Crystal record: Bi2TiAlO6 (Amm2)

Bi2TiAlO6 was built from Bi2FeAlO6 (Cm; itself made from BiFeO3 by substitution) by replacing Fe by Ti.

Method
The geometry is from PBEsol (VASP, 520 eV cutoff) under symmetry constraints.

Computing times, on virtual CPUs of a shared server
Method | k-points | One run
PBEsol (VASP) | 8×8×5 | 2.7 min on 4 CPUs
One run is the wall time to compute the 10-atom cell from scratch, at fixed geometry with those k-points, plus any analysis of its bands, orbitals and charges, which differs between methods.

A machine-learned potential finds that this structure, once disturbed, distorts and gains at least 20 meV per atom. PBEsol often misses the gap of magnetic compounds like this one. The density of states is a broadened average over interpolated bands, and can be 20% or more from the value at the Fermi level itself. The spins were started parallel, and another order may lie lower.

Properties
Property | PBEsol
Formation energy (eV/atom) | −2.145
Spin moment per atom (μB) | 0.05
Volume per atom (Å³) | 11.83
Density of states at E_F (states/eV per atom) | 0.36

It has no band gap in PBEsol, and the states at the Fermi level are mainly Ti d and Bi p. The machine-learned potential CHGNet 0.3.0 has no result, as it relaxes the crystal to another structure.

Structure
The crystal is orthorhombic (Amm2). Its primitive cell in extended XYZ format, in Å:
10
Lattice="2.7931 -2.7397 0.0578 2.7931 2.7397 0.0578 -0.16 0 7.7293" pbc="T T T"
O 1.797 1.288 3.693
O 1.797 -1.288 3.693
O 0.416 0 1.8
O 1.653 1.301 7.556
O 1.653 -1.301 7.556
O 0.339 0 5.527
Al 0.192 0 3.659
Ti 0.092 0 7.524
Bi 2.68 0 1.864
Bi 2.604 0 5.556